Crystal record: MgLi2O2 (P-3m1)

This crystal was modelled from MgH2O2 (P-3m1) by replacing H by Li.

Method
Quantum ESPRESSO relaxed the cell in PBE+D3(BJ), with PseudoDojo 0.4.1 norm-conserving PBE pseudopotentials, cutoffs of 80 Ry for the orbitals and 320 Ry for the density, and Gaussian smearing of 0.1 eV. That geometry also served for G0W0@PBE (VASP). A copy was also relaxed with the machine-learned potential MACE-MPA-0+D3(BJ).

Computing times, on virtual CPUs of a shared server
Method | k-points | One run
PBE+D3(BJ) (Quantum ESPRESSO) | 12×12×7 | 96 s on 2 CPUs
r2SCAN+D3(BJ) (GPAW) | 12×12×7 | not given
HSE06 (VASP) | 5×5×3 | not given
G0W0@PBE (VASP) | 4×4×2 | not given
MACE-MPA-0+D3(BJ) | n/a | under 1 s on 1 CPU
One run is the wall time to compute the 5-atom cell from scratch, at fixed geometry with those k-points, plus any analysis of its bands, orbitals and charges, which differs between methods.

An atom moved by 1.0 Å as the cell relaxed, so its bonds may not be those that it was built with. The G0W0@PBE gap is rough, as its k-mesh is coarse.

Structure
The crystal is trigonal, P-3m1 (No. 164), with a = 3.067 Å, c = 5.089 Å. Its sites are Li 2d (2/3, 1/3, 0.370); O 2d (1/3, 2/3, 0.236); Mg 1a (0, 0, 0). Mg has 6 O at 2.14 Å.

Stability
At 0 K, PBE+D3(BJ) finds no imaginary vibration at the zone centre.

Properties
Property | Method and value
Band gap (eV) | PBE+D3(BJ) gives 5.29, G0W0@PBE gives 7.73
Formation energy (eV/atom) | PBE+D3(BJ) gives −2.294, MACE-MPA-0+D3(BJ) gives −2.388
Volume per atom (Å³) | PBE+D3(BJ) gives 8.29, MACE-MPA-0+D3(BJ) gives 8.53
Bulk modulus (GPa) | PBE+D3(BJ) gives 118, MACE-MPA-0+D3(BJ) gives 116
Harmonic-mean electron mass (m_e) | PBE+D3(BJ) gives 0.539
Harmonic-mean hole mass (m_e) | PBE+D3(BJ) gives 1.26

In PBE+D3(BJ) the gap is direct; the valence edge is mainly O p; the conduction edge is mainly Li s and O s.